Relaxed structures: Mg3ZnO4

In Mg3ZnO4, every Zn atom was replaced by Cu, Cd or Sn. Each began in the structure of Mg3ZnO4, and the atoms and the lattice relaxed within its symmetry.

Mg3CuO4 (Pm-3m), relaxed in PBE (VASP):
{"group": "Pm-3m", "cell": {"a": 4.245}, "sites": [["Cu", "1a", 0, 0, 0], ["Mg", "3c", 0, 0.5, 0.5], ["O", "1b", 0.5, 0.5, 0.5], ["O", "3d", 0, 0, 0.5]]}

Mg3SnO4 (Pm-3m), unstable to distortion according to a learned potential, relaxed in PBE (VASP):
{"group": "Pm-3m", "cell": {"a": 4.579}, "sites": [["Mg", "3c", 0, 0.5, 0.5], ["O", "1b", 0.5, 0.5, 0.5], ["O", "3d", 0, 0, 0.5], ["Sn", "1a", 0, 0, 0]]}

Mg3CdO4 (Pm-3m), held on the lattice of Mg3ZnO4, relaxed in PBE (VASP):
{"group": "Pm-3m", "cell": {"a": 4.273}, "sites": [["Cd", "1a", 0, 0, 0], ["Mg", "3c", 0, 0.5, 0.5], ["O", "1b", 0.5, 0.5, 0.5], ["O", "3d", 0, 0, 0.5]]}
